Magnetic moments of MnSi2O5 (C2/c)

The starting structure is Materials Project mp-19351.

VASP relaxed the atoms and the lattice in PBE+U, with PBE PAW potentials (O, Si, Mn_pv), a 520 eV cutoff, Gaussian smearing of 0.05 eV, U = 3.9 eV on Mn d and 5×5×4 k-points along the computed cell's own vectors. r2SCAN was run once at that geometry, with no U, from the same starting spins. The spins are collinear and spin–orbit coupling is left out, so no moment has an orbital part. An atom's moment is the part within a sphere round it, so the atoms' moments needn't add up to the cell's. In a test, such moments on V to Ni lay typically 0.2 to 0.4 μB from measured ordered moments. In a test, a search of spin orders like the one below ended with antiparallel spins for three in four known antiferromagnets, and with parallel ones for seven in eight ferromagnets.

Computing times, on virtual CPUs of a shared Intel Xeon server
Method | k-points | Work | Runs | Total CPU time
PBE+U (VASP) | 5×5×4 | 1 cell of 16 atoms, relaxed | 5 | 36 min
r2SCAN (VASP) | 5×5×4 | 1 cell of 16 atoms, fixed geometry | 1 | 22 min
A total includes any relaxation, mostly from another method's geometry, and further runs for band edges, spin states, other properties or references, whose cells and meshes can differ.

The PBE+U formation energy is against the pure elements, each relaxed by the same method but with no U on Mn. It includes the fitted corrections of Wang et al. (2021) that the Materials Project uses: −0.687 eV for each O and −1.668 eV for each Mn. In a test on known compounds, such values lay typically 0.05 eV per atom from measured enthalpies, and over 0.18 in one case of ten. It doesn't show whether the crystal is stable against other compounds.

The crystal is monoclinic (C2/c). Its 16-atom cell in POSCAR format:
MnSi2O5
1.0
3.2402 -4.1128 0.0005
3.2402 4.1128 0.0005
-2.8241 0 6.0505
O Si Mn
10 4 2
Direct
0.7064 0.1266 0.9031
0.8734 0.2936 0.5969
0.2936 0.8734 0.0969
0.1266 0.7064 0.4031
0.6518 0.746 0.4015
0.254 0.3482 0.0985
0.0637 0.9363 0.75
0.9363 0.0637 0.25
0.746 0.6518 0.9015
0.3482 0.254 0.5985
0.674 0.326 0.75
0.326 0.674 0.25
0 0 0.5
0 0 0
0.6812 0.3188 0.25
0.3188 0.6812 0.75

Spin moments in μB, in the same order of atoms:
PBE+U: 0.00 0.00 0.00 0.00 0.01 0.01 −0.02 0.02 −0.01 −0.01 0.00 0.00 0.00 0.00 4.64 −4.64
r2SCAN: 0.00 0.00 0.00 0.00 0.02 0.02 −0.04 0.04 −0.02 −0.02 0.00 0.00 0.00 0.00 4.57 −4.57

Net spin moment of the 16-atom cell: PBE+U gives 0.00 μB, r2SCAN gives 0.00 μB
Formation energy: PBE+U gives −2.872 eV/atom
Volume: PBE+U gives 10.08 Å³ per atom

In PBE+U the state given has antiparallel spins that cancel, and a gap at the computed k-points. Its spins started with sizes of 5 μB on Mn. The crystal was first relaxed from a start with parallel spins, and one other pattern of signs was then tried at that geometry. That lay 4 meV per atom of Mn below the first state, so it was relaxed in its turn and is the one given. The first had parallel spins, with a net moment of 10.00 μB for this cell. So small a difference leaves the true order open. The relaxation kept the symmetry of the atoms and their starting spins. Any distortions of under 0.02 Å were then averaged out.